Relaxed structures: LaAgOS

Films of LaAgOS with (100) faces were cut to different thicknesses. Each has the bulk's composition, and bare surfaces. The in-plane lattice was held at the bulk's, and all atoms relaxed.

LaAgOS (P4/nmm), relaxed in PBE:
{"group": "P4/nmm", "origin": 2, "cell": {"a": 4.09, "c": 9.102}, "sites": [["Ag", "2b", 0.25, 0.75, 0.5], ["La", "2c", 0.25, 0.25, 0.8648], ["O", "2a", 0.25, 0.75, 0], ["S", "2c", 0.25, 0.25, 0.3076]]}

The (100) surface of LaAgOS (P4/nmm), 4.1 Å film, relaxed in PBE:
8
Lattice="4.0895 0 0 0 9.1024 0 0 0 15.0448" pbc="T T F"
S 0 3.164 6.216
Ag 2.045 4.623 6.513
O 2.045 8.545 6.673
La 0 7.643 7.395
La 2.045 1.46 7.65
O 0 0.557 8.371
Ag 0 4.48 8.532
S 2.045 5.938 8.829

The (100) surface of LaAgOS (P4/nmm), 8.2 Å film, relaxed in PBE:
16
Lattice="4.0895 0 0 0 9.1024 0 0 0 19.1344" pbc="T T F"
S 0 2.687 6.523
O 2.045 8.715 6.507
Ag 2.045 4.138 6.638
La 0 7.692 6.732
La 2.045 1.124 8.306
S 2.045 6.146 8.281
Ag 0 4.137 8.65
O 0 9 8.557
Ag 2.045 4.965 10.484
O 2.045 0.102 10.578
La 0 7.978 10.829
S 0 2.956 10.853
La 2.045 1.41 12.402
Ag 0 4.964 12.496
O 0 0.387 12.628
S 2.045 6.416 12.612

The (100) surface of LaAgOS (P4/nmm), 12.3 Å film, relaxed in PBE:
24
Lattice="4.0895 0 0 0 9.1024 0 0 0 23.224" pbc="T T F"
S 0 2.721 6.515
O 2.045 8.702 6.53
Ag 2.045 4.081 6.59
La 0 7.709 6.743
La 2.045 1.15 8.403
S 2.045 6.202 8.513
O 0 9.022 8.54
Ag 0 4.394 8.55
S 0 2.762 10.648
Ag 2.045 4.53 10.585
O 2.045 9.094 10.565
La 0 7.847 10.674
La 2.045 1.255 12.55
Ag 0 4.572 12.639
S 2.045 6.341 12.576
O 0 0.009 12.659
O 2.045 0.08 14.684
S 0 2.9 14.711
Ag 2.045 4.708 14.674
La 0 7.953 14.821
La 2.045 1.393 16.481
Ag 0 5.022 16.634
O 0 0.401 16.694
S 2.045 6.382 16.709

The (100) surface of LaAgOS (P4/nmm), 16.4 Å film, relaxed in PBE:
32
Lattice="4.0895 0 0 0 9.1024 0 0 0 27.3135" pbc="T T F"
S 0 2.704 6.51
O 2.045 8.698 6.535
Ag 2.045 4.047 6.566
La 0 7.712 6.742
La 2.045 1.145 8.428
Ag 0 4.398 8.524
S 2.045 6.201 8.53
O 0 9.017 8.544
S 0 2.741 10.634
Ag 2.045 4.495 10.565
O 2.045 9.069 10.569
La 0 7.831 10.657
La 2.045 1.225 12.595
Ag 0 4.538 12.622
S 2.045 6.286 12.62
O 0 9.082 12.639
O 2.045 0.02 14.675
S 0 2.816 14.693
Ag 2.045 4.564 14.692
La 0 7.878 14.719
O 0 0.034 16.745
La 2.045 1.272 16.657
Ag 0 4.608 16.749
S 2.045 6.361 16.68
O 2.045 0.085 18.77
S 0 2.902 18.784
Ag 2.045 4.705 18.79
La 0 7.957 18.886
La 2.045 1.391 20.571
Ag 0 5.056 20.748
O 0 0.405 20.778
S 2.045 6.398 20.804
